Relaxed structures: WMoGeSi3

In WMoGeSi3, one Ge atom in 4 was replaced by Al, Ga or Pb. All runs used one cell of 24 atoms, in which the atoms and the lattice relaxed.

WMoGeSi3 (P4mm), relaxed in PBE (VASP):
{"group": "P4mm", "cell": {"a": 3.253, "c": 7.981}, "sites": [["Ge", "1a", 0, 0, 0.3351], ["Mo", "1a", 0, 0, 0.9975], ["Si", "1a", 0, 0, 0.6694], ["Si", "1b", 0.5, 0.5, 0.1567], ["Si", "1b", 0.5, 0.5, 0.834], ["W", "1b", 0.5, 0.5, 0.5073]]}

Al substituting for Ge in WMoGeSi3 (P4mm), 1 in 4, relaxed in PBE (VASP):
{"group": "I4mm", "cell": {"a": 6.492, "c": 16.017}, "sites": [["Al", "2a", 0, 0, 0.3335], ["Ge", "2a", 0, 0, 0.8336], ["Ge", "4b", 0, 0.5, 0.3326], ["Mo", "2a", 0, 0, 0.0013], ["Mo", "2a", 0, 0, 0.5018], ["Mo", "4b", 0, 0.5, 0.0014], ["Si", "2a", 0, 0, 0.1686], ["Si", "2a", 0, 0, 0.6656], ["Si", "4b", 0, 0.5, 0.1648], ["Si", "8c", 0.2464, 0.2464, 0.4209], ["Si", "8c", 0.2491, 0.2491, 0.0829], ["W", "8c", 0.2483, 0.2483, 0.7457]]}

Ga substituting for Ge in WMoGeSi3 (P4mm), 1 in 4, relaxed in PBE (VASP):
{"group": "I4mm", "cell": {"a": 6.495, "c": 16.026}, "sites": [["Ga", "2a", 0, 0, 0.3338], ["Ge", "2a", 0, 0, 0.8333], ["Ge", "4b", 0, 0.5, 0.3325], ["Mo", "2a", 0, 0, 0.0015], ["Mo", "2a", 0, 0, 0.5023], ["Mo", "4b", 0, 0.5, 0.0013], ["Si", "2a", 0, 0, 0.1677], ["Si", "2a", 0, 0, 0.6652], ["Si", "4b", 0, 0.5, 0.165], ["Si", "8c", 0.2475, 0.2475, 0.4212], ["Si", "8c", 0.2494, 0.2494, 0.0829], ["W", "8c", 0.2482, 0.2482, 0.7456]]}

Pb substituting for Ge in WMoGeSi3 (P4mm), 1 in 4, relaxed in PBE (VASP):
{"group": "I4mm", "cell": {"a": 6.554, "c": 16.244}, "sites": [["Ge", "2a", 0, 0, 0.831], ["Ge", "4b", 0, 0.5, 0.3307], ["Mo", "2a", 0, 0, 0.0029], ["Mo", "2a", 0, 0, 0.5051], ["Mo", "4b", 0, 0.5, 0.001], ["Pb", "2a", 0, 0, 0.3355], ["Si", "2a", 0, 0, 0.1634], ["Si", "2a", 0, 0, 0.6639], ["Si", "4b", 0, 0.5, 0.1641], ["Si", "8c", 0.2428, 0.2428, 0.9259], ["Si", "8c", 0.2481, 0.2481, 0.5836], ["W", "8c", 0.2444, 0.2444, 0.7422]]}
